Crystal record: Al2B3N4P (Imm2)

The starting structure is that of BN (F-43m), with 2/5 of the B replaced by Al and 1/5 of the N replaced by P in one ordered arrangement.

Method
PBE: plane-wave DFT (VASP), gave the structure
MACE-MPA-0+D3(BJ): machine-learned potential, relaxed for itself
revTPSS: meta-GGA DFT (VASP), at the PBE geometry

Computing times, on virtual CPUs of a shared server
Method | k-points | One run
PBE (VASP) | 9×9×9 | 88 s on 1 CPU
revTPSS (VASP) | 9×9×9 | 4.8 min on 1 CPU
MACE-MPA-0+D3(BJ) | n/a | under 1 s on 1 CPU
One run is the wall time to compute the 10-atom cell from scratch, at fixed geometry with those k-points, plus any analysis of its bands, orbitals and charges, which differs between methods.

The formation energy's elemental references include orthorhombic P. The hardness isn't simulated, but is estimated as 0.151 times the shear modulus, by Teter's empirical rule. In tests on known covalent crystals, that was typically within 20% of the measured hardness, and at times 50% off. It leaves out the hardening of real samples by alloying, dopants and other defects.

Structure
The crystal is orthorhombic, Imm2 (No. 44), with a = 2.908 Å, b = 2.915 Å, c = 20.996 Å. Its sites are B 2a (0, 0, 0.9954), 2a (0, 0, 0.7979), 2a (0, 0, 0.4137); N 2b (0, 1/2, 0.0355), 2b (1/2, 0, 0.1465), 2b (0, 1/2, 0.2572), 2b (0, 1/2, 0.4549); Al 2a (0, 0, 0.5912), 2a (0, 0, 0.2019); P 2b (1/2, 0, 0.3559). Al has 4 N at 1.86 to 1.87 Å.

Properties
Property | PBE | MACE-MPA-0+D3(BJ) | revTPSS
Band gap (eV) | 0.95 | n/a | 0.81
Formation energy (eV/atom) | −0.754 | −0.873 | n/a
Volume per atom (Å³) | 8.90 | 8.70 | n/a
Bulk modulus (GPa) | 227 | 214 | n/a
Vickers hardness estimate (GPa) | 26.0 | 17.6 | n/a
Harmonic-mean electron mass (m_e) | 0.521 | n/a | 0.499

In PBE the gap is indirect; the valence edge is mainly P p, N p and B p.

Stability
At 0 K, PBE finds no imaginary vibration at the zone centre.